Relaxed structures: ZnGeN2

Biaxial strain was applied to ZnGeN2 in the (001) plane. Positive strain is tensile. The atoms and the rest of the lattice relaxed, so that the only stress is the imposed one.

ZnGeN2 (Pna21), -2% biaxial strain in the (001) plane, relaxed in PBE (VASP):
{"group": "Pna2_1", "cell": {"a": 5.4, "b": 6.366, "c": 5.298}, "sites": [["Ge", "4a", 0.0769, 0.1247, 0.0016], ["N", "4a", 0.0669, 0.111, 0.356], ["N", "4a", 0.0964, 0.6389, 0.3902], ["Zn", "4a", 0.0841, 0.6256, 0.0032]]}

ZnGeN2 (Pna21), -1% biaxial strain in the (001) plane, relaxed in PBE (VASP):
{"group": "Pna2_1", "cell": {"a": 5.455, "b": 6.431, "c": 5.273}, "sites": [["Ge", "4a", 0.0766, 0.1251, 0.0009], ["N", "4a", 0.0664, 0.1106, 0.3575], ["N", "4a", 0.0973, 0.6395, 0.3913], ["Zn", "4a", 0.0841, 0.6251, 0.0013]]}

ZnGeN2 (Pna21), +2% biaxial strain in the (001) plane, relaxed in PBE (VASP):
{"group": "Pna2_1", "cell": {"a": 5.621, "b": 6.626, "c": 5.202}, "sites": [["Ge", "4a", 0.0758, 0.1261, 0.9987], ["N", "4a", 0.065, 0.1092, 0.3613], ["N", "4a", 0.0997, 0.6414, 0.3943], ["Zn", "4a", 0.085, 0.6241, 0.9967]]}

ZnGeN2 (Pna21), +2% biaxial strain in the (001) plane, other dimensions held, relaxed in PBE (VASP):
{"group": "Pna2_1", "cell": {"a": 5.621, "b": 6.626, "c": 5.249}, "sites": [["Ge", "4a", 0.0757, 0.1259, 0.9992], ["N", "4a", 0.0649, 0.1091, 0.3601], ["N", "4a", 0.0997, 0.6414, 0.394], ["Zn", "4a", 0.0852, 0.6244, 0.9976]]}
